Relaxed structures: TiMo3Si2C6

In TiMo3Si2C6, every Mo atom was replaced by V, Ta or W. Each began in the structure of TiMo3Si2C6, and the atoms and the lattice relaxed within its symmetry.

TiMo3Si2C6 (P3m1), relaxed in PBEsol (GPAW):
{"group": "P3m1", "cell": {"a": 3.14, "c": 16.645}, "sites": [["C", "1a", 0, 0, 0.3629], ["C", "1a", 0, 0, 0.8893], ["C", "1b", "1/3", "2/3", 0.0379], ["C", "1b", "1/3", "2/3", 0.7178], ["C", "1c", "2/3", "1/3", 0.212], ["C", "1c", "2/3", "1/3", 0.5422], ["Mo", "1a", 0, 0, 0.4885], ["Mo", "1b", "1/3", "2/3", 0.8355], ["Mo", "1c", "2/3", "1/3", 0.6625], ["Si", "1a", 0, 0, 0.0055], ["Si", "1c", "2/3", "1/3", 0.3267], ["Ti", "1b", "1/3", "2/3", 0.1654]]}

TiMo3Si2C6 (P3m1), relaxed in BEEF-vdW (VASP):
{"group": "P3m1", "cell": {"a": 3.164, "c": 16.792}, "sites": [["C", "1a", 0, 0, 0.3614], ["C", "1a", 0, 0, 0.8905], ["C", "1b", "1/3", "2/3", 0.0378], ["C", "1b", "1/3", "2/3", 0.7184], ["C", "1c", "2/3", "1/3", 0.2121], ["C", "1c", "2/3", "1/3", 0.542], ["Mo", "1a", 0, 0, 0.4881], ["Mo", "1b", "1/3", "2/3", 0.8361], ["Mo", "1c", "2/3", "1/3", 0.6625], ["Si", "1a", 0, 0, 0.0056], ["Si", "1c", "2/3", "1/3", 0.3263], ["Ti", "1b", "1/3", "2/3", 0.1654]]}

TiV3Si2C6 (P3m1), relaxed in PBEsol (GPAW):
{"group": "P3m1", "cell": {"a": 3.153, "c": 15.671}, "sites": [["C", "1a", 0, 0, 0.3744], ["C", "1a", 0, 0, 0.875], ["C", "1b", "1/3", "2/3", 0.0315], ["C", "1b", "1/3", "2/3", 0.7089], ["C", "1c", "2/3", "1/3", 0.2159], ["C", "1c", "2/3", "1/3", 0.5411], ["Si", "1a", 0, 0, 0.9967], ["Si", "1c", "2/3", "1/3", 0.3378], ["Ti", "1b", "1/3", "2/3", 0.1663], ["V", "1a", 0, 0, 0.5024], ["V", "1b", "1/3", "2/3", 0.8301], ["V", "1c", "2/3", "1/3", 0.666]]}

TiV3Si2C6 (P3m1), relaxed in BEEF-vdW (VASP):
{"group": "P3m1", "cell": {"a": 3.173, "c": 15.834}, "sites": [["C", "1a", 0, 0, 0.3732], ["C", "1a", 0, 0, 0.8765], ["C", "1b", "1/3", "2/3", 0.0319], ["C", "1b", "1/3", "2/3", 0.7093], ["C", "1c", "2/3", "1/3", 0.2161], ["C", "1c", "2/3", "1/3", 0.5406], ["Si", "1a", 0, 0, 0.997], ["Si", "1c", "2/3", "1/3", 0.3371], ["Ti", "1b", "1/3", "2/3", 0.1664], ["V", "1a", 0, 0, 0.5017], ["V", "1b", "1/3", "2/3", 0.8304], ["V", "1c", "2/3", "1/3", 0.6658]]}

TiTa3Si2C6 (P3m1), relaxed in PBEsol (GPAW):
{"group": "P3m1", "cell": {"a": 3.264, "c": 16.384}, "sites": [["C", "1a", 0, 0, 0.3608], ["C", "1a", 0, 0, 0.8907], ["C", "1b", "1/3", "2/3", 0.0379], ["C", "1b", "1/3", "2/3", 0.7154], ["C", "1c", "2/3", "1/3", 0.2088], ["C", "1c", "2/3", "1/3", 0.5374], ["Si", "1a", 0, 0, 0.0068], ["Si", "1c", "2/3", "1/3", 0.3253], ["Ta", "1a", 0, 0, 0.4916], ["Ta", "1b", "1/3", "2/3", 0.8397], ["Ta", "1c", "2/3", "1/3", 0.6651], ["Ti", "1b", "1/3", "2/3", 0.1666]]}

TiTa3Si2C6 (P3m1), relaxed in BEEF-vdW (VASP):
{"group": "P3m1", "cell": {"a": 3.284, "c": 16.536}, "sites": [["C", "1a", 0, 0, 0.3605], ["C", "1a", 0, 0, 0.8913], ["C", "1b", "1/3", "2/3", 0.0381], ["C", "1b", "1/3", "2/3", 0.7154], ["C", "1c", "2/3", "1/3", 0.2095], ["C", "1c", "2/3", "1/3", 0.5373], ["Si", "1a", 0, 0, 0.0064], ["Si", "1c", "2/3", "1/3", 0.3251], ["Ta", "1a", 0, 0, 0.4915], ["Ta", "1b", "1/3", "2/3", 0.8395], ["Ta", "1c", "2/3", "1/3", 0.665], ["Ti", "1b", "1/3", "2/3", 0.1667]]}

TiW3Si2C6 (P3m1), relaxed in PBEsol (GPAW):
{"group": "P3m1", "cell": {"a": 3.137, "c": 16.768}, "sites": [["C", "1a", 0, 0, 0.3627], ["C", "1a", 0, 0, 0.8906], ["C", "1b", "1/3", "2/3", 0.0391], ["C", "1b", "1/3", "2/3", 0.7169], ["C", "1c", "2/3", "1/3", 0.2124], ["C", "1c", "2/3", "1/3", 0.5415], ["Si", "1a", 0, 0, 0.0074], ["Si", "1c", "2/3", "1/3", 0.3256], ["Ti", "1b", "1/3", "2/3", 0.1658], ["W", "1a", 0, 0, 0.4869], ["W", "1b", "1/3", "2/3", 0.8357], ["W", "1c", "2/3", "1/3", 0.6617]]}

TiW3Si2C6 (P3m1), relaxed in BEEF-vdW (VASP):
{"group": "P3m1", "cell": {"a": 3.158, "c": 16.916}, "sites": [["C", "1a", 0, 0, 0.3613], ["C", "1a", 0, 0, 0.8918], ["C", "1b", "1/3", "2/3", 0.039], ["C", "1b", "1/3", "2/3", 0.7173], ["C", "1c", "2/3", "1/3", 0.2126], ["C", "1c", "2/3", "1/3", 0.5413], ["Si", "1a", 0, 0, 0.0075], ["Si", "1c", "2/3", "1/3", 0.3253], ["Ti", "1b", "1/3", "2/3", 0.1659], ["W", "1a", 0, 0, 0.4864], ["W", "1b", "1/3", "2/3", 0.8362], ["W", "1c", "2/3", "1/3", 0.6616]]}

TiV3Si2C6 (P3m1), held on the lattice of TiMo3Si2C6, relaxed in r2SCAN (VASP):
{"group": "P3m1", "cell": {"a": 3.161, "c": 16.663}, "sites": [["C", "1a", 0, 0, 0.3731], ["C", "1a", 0, 0, 0.8774], ["C", "1b", "1/3", "2/3", 0.0323], ["C", "1b", "1/3", "2/3", 0.7107], ["C", "1c", "2/3", "1/3", 0.2176], ["C", "1c", "2/3", "1/3", 0.5411], ["Si", "1a", 0, 0, 0.9968], ["Si", "1c", "2/3", "1/3", 0.3368], ["Ti", "1b", "1/3", "2/3", 0.1668], ["V", "1a", 0, 0, 0.5003], ["V", "1b", "1/3", "2/3", 0.829], ["V", "1c", "2/3", "1/3", 0.6643]]}

TiV3Si2C6 (P3m1), held on the lattice of TiMo3Si2C6, relaxed in PBEsol (GPAW):
{"group": "P3m1", "cell": {"a": 3.14, "c": 16.645}, "sites": [["C", "1a", 0, 0, 0.374], ["C", "1a", 0, 0, 0.8772], ["C", "1b", "1/3", "2/3", 0.0327], ["C", "1b", "1/3", "2/3", 0.7108], ["C", "1c", "2/3", "1/3", 0.2177], ["C", "1c", "2/3", "1/3", 0.5416], ["Si", "1a", 0, 0, 0.9968], ["Si", "1c", "2/3", "1/3", 0.3369], ["Ti", "1b", "1/3", "2/3", 0.1663], ["V", "1a", 0, 0, 0.4998], ["V", "1b", "1/3", "2/3", 0.8286], ["V", "1c", "2/3", "1/3", 0.6639]]}

TiV3Si2C6 (P3m1), held on the lattice of TiMo3Si2C6, relaxed in BEEF-vdW (VASP):
{"group": "P3m1", "cell": {"a": 3.164, "c": 16.792}, "sites": [["C", "1a", 0, 0, 0.3725], ["C", "1a", 0, 0, 0.8782], ["C", "1b", "1/3", "2/3", 0.0324], ["C", "1b", "1/3", "2/3", 0.7113], ["C", "1c", "2/3", "1/3", 0.2176], ["C", "1c", "2/3", "1/3", 0.5413], ["Si", "1a", 0, 0, 0.9971], ["Si", "1c", "2/3", "1/3", 0.3364], ["Ti", "1b", "1/3", "2/3", 0.1665], ["V", "1a", 0, 0, 0.4995], ["V", "1b", "1/3", "2/3", 0.8293], ["V", "1c", "2/3", "1/3", 0.6641]]}
